BaCe2O4 (Cmcm)

This crystal was derived from BaLa2O4 (Cmcm) by replacing La by Ce.

VASP relaxed the cell in PBEsol, with PBE PAW potentials (O, Ba_sv_GW, Ce), a 520 eV cutoff, Gaussian smearing of 0.1 eV. A copy was also relaxed with the machine-learned potential MACE-MPA-0.

Computing times, on virtual CPUs of a shared Intel Xeon server
Method | k-points | One run
PBEsol (VASP) | 9×9×3 | 8.4 min on 16 CPUs
HSE06 (VASP) | 5×5×2 | 3.5 h on 16 CPUs
MACE-MPA-0 | n/a | under 1 s on 1 CPU
One run is the wall time to compute the 14-atom cell from scratch, at fixed geometry with those k-points, plus any analysis of its bands, orbitals and charges, which differs between methods.

PBEsol often misses the gap of magnetic compounds like this one. PBEsol: Without U the 4f levels lie too near the Fermi level. The spins were started parallel, and another order may lie lower.

The crystal is orthorhombic (Cmcm). Its primitive cell in fractional coordinates:
a, b, c = 6.089, 6.089, 11.393 Å; α, β, γ = 90°, 90°, 146.33°
O 0 0 0
O 0 0 0.5
O 0.5509 0.4491 0.25
O 0.4491 0.5509 0.75
O 0.7364 0.2636 0.604
O 0.2636 0.7364 0.396
O 0.2636 0.7364 0.104
O 0.7364 0.2636 0.896
Ba 0.8865 0.1135 0.25
Ba 0.1135 0.8865 0.75
Ce 0.6304 0.3696 0.0691
Ce 0.3696 0.6304 0.9309
Ce 0.3696 0.6304 0.5691
Ce 0.6304 0.3696 0.4309

Property | PBEsol | MACE-MPA-0
Formation energy (eV/atom) | −3.152 | −3.223
Spin moment per atom (μB) | 0.24 | n/a
Volume per atom (Å³) | 16.72 | 17.53
Bulk modulus (GPa) | n/a | 89

It has no band gap in PBEsol.

At 0 K, MACE-MPA-0 finds no imaginary vibration in a supercell of 56 atoms.